Relaxed structures: CdI2

Sheets with different numbers of (0001) layers were taken from layered CdI2, stacked as in the bulk. Each sheet stands free in vacuum, and its atoms and in-plane lattice relaxed.

A sheet of CdI2 (P-3m1), 1 layer, relaxed in r2SCAN+rVV10 (VASP):
3
Lattice="4.2513 0 0 -2.1257 3.6817 0 0 0 16.4659" pbc="T T F"
I 2.126 1.227 6.505
Cd 0 0 8.233
I 0 2.454 9.961

A sheet of CdI2 (P-3m1), 2 layers, relaxed in r2SCAN+rVV10 (VASP):
6
Lattice="4.2513 0 0 -2.1257 3.6818 0 0 0 23.3119" pbc="T T F"
I 2.126 1.227 6.455
Cd 0 0 8.182
I 0 2.455 9.909
I 2.126 1.227 13.403
Cd 0 0 15.13
I 0 2.455 16.857

A sheet of CdI2 (P-3m1), 3 layers, relaxed in r2SCAN+rVV10 (VASP):
9
Lattice="4.251 0 0 -2.1255 3.6815 0 0 0 30.158" pbc="T T F"
I 2.126 1.227 6.405
Cd 0 0 8.133
I 0 2.454 9.861
I 2.126 1.227 13.352
Cd 0 0 15.079
I 0 2.454 16.806
I 2.126 1.227 20.297
Cd 0 0 22.025
I 0 2.454 23.753

A sheet of CdI2 (P-3m1), 4 layers, relaxed in r2SCAN+rVV10 (VASP):
12
Lattice="4.2548 0 0 -2.1274 3.6848 0 0 0 37.004" pbc="T T F"
I 2.127 1.228 6.447
Cd 0 0 8.171
I 0 2.457 9.895
I 2.127 1.228 13.343
Cd 0 0 15.065
I 0 2.457 16.786
I 2.127 1.228 20.218
Cd 0 0 21.939
I 0 2.457 23.661
I 2.127 1.228 27.109
Cd 0 0 28.833
I 0 2.457 30.557

A sheet of CdI2 (P-3m1), 4 layers, relaxed in rev-vdW-DF2 (Quantum ESPRESSO):
12
Lattice="4.2658 0 0 -2.1329 3.6943 0 0 0 37.004" pbc="T T F"
I 2.133 1.231 6.476
Cd 0 0 8.21
I 0 2.463 9.944
I 2.133 1.231 13.337
Cd 0 0 15.069
I 0 2.463 16.803
I 2.133 1.231 20.201
Cd 0 0 21.935
I 0 2.463 23.667
I 2.133 1.231 27.06
Cd 0 0 28.794
I 0 2.463 30.528
